Monoclinic Mg4Hg2SeSTe4 from first principles

This crystal was built from Cd2HgSTe2 (Imm2; itself made from CdTe by substitution) by replacing 50% of the S by Se in an ordered pattern, then replacing Cd by Mg.

How was it computed?
VASP relaxed the cell in r2SCAN, with PBE PAW potentials (Mg, S, Se, Te, Hg), a 450 eV cutoff, Gaussian smearing of 0.02 eV. That geometry also served for the hybrid HSE06 (VASP). A copy was also relaxed with PBEsol (Quantum ESPRESSO).

Computing times, on virtual CPUs of a shared Intel Xeon server
Method | k-points | One run
r2SCAN (VASP) | 4×4×4 | not given
PBEsol (Quantum ESPRESSO) | 4×4×4 | 2.4 min on 8 CPUs
revTPSS (VASP) | 4×4×4 | not given
HSE06 (VASP) | 2×2×2 | not given
One run is the wall time to compute the 12-atom cell from scratch, at fixed geometry with those k-points, plus any analysis of its bands, orbitals and charges, which differs between methods.

Spin-orbit coupling is left out of the properties listed below, though the crystal holds Hg and Te. The formation energy's elemental references include the S8 molecule.

Where are the atoms?
data_Mg4Hg2SeSTe4
_symmetry_space_group_name_H-M 'C2'
_symmetry_Int_Tables_number 5
_cell_length_a 6.34
_cell_length_b 18.641
_cell_length_c 6.34
_cell_angle_alpha 90
_cell_angle_beta 90.11
_cell_angle_gamma 90
loop_
_atom_site_label
_atom_site_fract_x
_atom_site_fract_y
_atom_site_fract_z
Se1 0 0.1589 0.5
S1 0 0.6613 0
Mg1 0.2512 0.4189 0.7472
Mg2 0.24 0.5951 0.2396
Te1 0 0.5068 0.5
Te2 0 0.0061 0
Te3 0 0.8296 0.5
Te4 0 0.3312 0
Hg1 0.2516 0.2391 0.2458

What is known of its stability?
At 0 K, the machine-learned potential PET-OMat-S finds no imaginary vibration in a supercell of 48 atoms.

What does the calculation predict?
Property | Method and value
Band gap (eV) | r2SCAN gives 1.37, HSE06 gives 1.73, PBEsol gives 0.93
Formation energy (eV/atom) | r2SCAN gives −0.831, PBEsol gives −0.656
Volume per atom (Å³) | r2SCAN gives 31.22, PBEsol gives 30.74
Harmonic-mean electron mass (m_e) | r2SCAN gives 0.163

In r2SCAN the gap is direct; the valence edge is mainly Te p.